Na3LuO3 (Pm-3m)

This crystal was derived from Na3LaO3 (Pm-3m) by replacing La by Lu.

VASP relaxed the cell in r2SCAN, with PBE PAW potentials (O, Na_pv, Lu), a 520 eV cutoff, Gaussian smearing of 0.02 eV. A copy was also relaxed with the hybrid HSE06 (VASP).

Computing times, on virtual CPUs of a shared Intel Xeon server
Method | k-points | One run
r2SCAN (VASP) | 6×6×6 | not given
rSCAN (GPAW) | 6×6×6 | 4.1 min on 2 CPUs
OFR2 (VASP) | 6×6×6 | not given
HSE06 (VASP) | 4×4×4 | not given
r2SCAN0 (VASP) | 4×4×4 | not given
One run is the wall time to compute the 7-atom cell from scratch, at fixed geometry with those k-points, plus any analysis of its bands, orbitals and charges, which differs between methods. Semilocal runs correct the energies, forces and stresses of HSE06 (VASP) and r2SCAN0 (VASP) for a coarse k-mesh, and a single run's time leaves them out.

For the thermal conductivity, force constants were fitted to randomly displaced supercells, with k-meshes of their own, for the phonons' Boltzmann equation with three-phonon, four-phonon and isotope scattering. The crystal is perfect, ordered and at its 0 K volume, and conduction and scattering by electrons are left out. With r2SCAN or PBEsol, half of about 90 measured crystals came within a fifth and nine in ten within a factor of 2, not counting the softest and most anharmonic, for which no value is given. Where no program gave Born charges under r2SCAN, PBEsol's were used, which in eleven tests changed a value by up to 4%. A learned potential lacks long-range dipole forces, and is typically 10 to 25% from DFT. The HSE06 k-mesh is coarse, which can put its gap about 0.05 eV off.

The crystal is cubic (Pm-3m). Its primitive cell in fractional coordinates:
a, b, c = 4.584, 4.584, 4.584 Å; α, β, γ = 90°, 90°, 90°
O 0.5 0 0
O 0 0.5 0
O 0 0 0.5
Na 0 0.5 0.5
Na 0.5 0 0.5
Na 0.5 0.5 0
Lu 0 0 0

At 0 K, PBEsol in the program VASP finds no imaginary vibration at the zone centre.

Band gap (eV): r2SCAN gives 1.95, HSE06 gives 3.13
Formation energy (eV/atom): r2SCAN gives −2.345, HSE06 gives −2.168
Volume per atom (Å³): r2SCAN gives 13.76, HSE06 gives 13.89
Mean lattice thermal conductivity at 300 K (W/(m K)): r2SCAN gives 13.6

In r2SCAN the gap is direct; the valence edge is mainly O p and Lu f; the conduction edge is mainly Na s and O s. The machine-learned potential PET-OMAD-S disagrees on the mean lattice thermal conductivity at 300 K, giving 8.6 W/(m K). r2SCAN0 typically makes a semiconductor's gap 0.7 eV too wide. The hybrid r2SCAN0 in the program VASP disagrees on the band gap, giving 4.04 eV.